Trigonal Ti3VTe8 from first principles

The starting structure is a calculated one from the Alexandria database (agm006021640).

Structure relaxed by r2SCAN+D3(BJ) in our DFT code. Also run on that structure: the hybrid HSE06+D3(BJ) (our DFT code).

Computing times, on virtual CPUs of a shared AMD EPYC server
Method | k-points | One run
r2SCAN+D3(BJ) (our DFT code) | 5×5×5 | 82 s on 2 CPUs
r2SCAN+D3(BJ) (VASP) | 5×5×5 | not given
r2SCAN (our DFT code) | 5×5×5 | 1.9 min on 1 CPU
HSE06+D3(BJ) (our DFT code) | 5×5×5 | 62 s on 16 CPUs
PBEsol+DMFT (w2dynamics) | 6×6×6 | not given
One run is the wall time to compute the 12-atom cell from scratch, at fixed geometry with those k-points, plus any analysis of its bands, orbitals and charges, which differs between methods. DMFT's k-points and times are for primitive cells, which can have fewer atoms, and one run covers its bands and all the iterations of its loop.

r2SCAN+D3(BJ) tends to overstate a metal's moments. HSE06+D3(BJ) tends to make a metal's bands too wide and its moments too large, so a GGA is often nearer to measurement. Bulk Ti3VTe8 was computed with parallel spins. At its relaxed geometry under rVV10, the lower of two antiparallel starts ends within 15 meV per magnetic atom, so the true order is left open. That test may not hold for r2SCAN+D3(BJ), which finds much larger moments. The k-mesh alone can make changes of about 3% in the density of states, so its trend here is hardly resolved.

The crystal is trigonal (R-3m). Its primitive cell in fractional coordinates:
a, b, c = 7.467, 7.467, 8.103 Å; α, β, γ = 117.44°, 117.44°, 60°
Ti 0 0 0
Ti 0 0.5 0
Ti 0.5 0 0
V 0.5 0.5 0
Te 0.2505 0.2505 0.2514
Te 0.7495 0.7495 0.7486
Te 0.2513 0.2513 0.751
Te 0.7487 0.7487 0.249
Te 0.7485 0.2513 0.751
Te 0.2515 0.7487 0.249
Te 0.7487 0.2515 0.249
Te 0.2513 0.7485 0.751

Property | Method and value
Formation energy (eV/atom) | r2SCAN+D3(BJ) gives −0.714
Spin moment per atom (μB) | r2SCAN+D3(BJ) gives 0.13, HSE06+D3(BJ) gives 0.14
Volume per atom (Å³) | r2SCAN+D3(BJ) gives 27.61

It has no band gap in r2SCAN+D3(BJ), and the states at the Fermi level are mainly Ti d, Te p and V d. It has none in HSE06+D3(BJ) either. rVV10 in our DFT code disagrees on the formation energy, giving −0.528 eV/atom. r2SCAN-L in the program VASP has no result, as it failed a test of convergence. The hybrid HSE12 in our DFT code has no result, as its electronic state failed the program's own checks. Dynamical mean-field theory (PBEsol+DMFT in w2dynamics; U = 3.7 eV and J = 0.57 eV on Ti d; U = 4.9 eV and J = 0.64 eV on V d; a static U of 2 eV on Te p) describes the paramagnet at 600 K. Such results depend on U and J, and some true Mott insulators stay metals. The paramagnet is a metal whose quasiparticles are damped, so its mass enhancement is rough. It has a mass enhancement of 2.2 and unscreened d moments of up to 1.7 μB.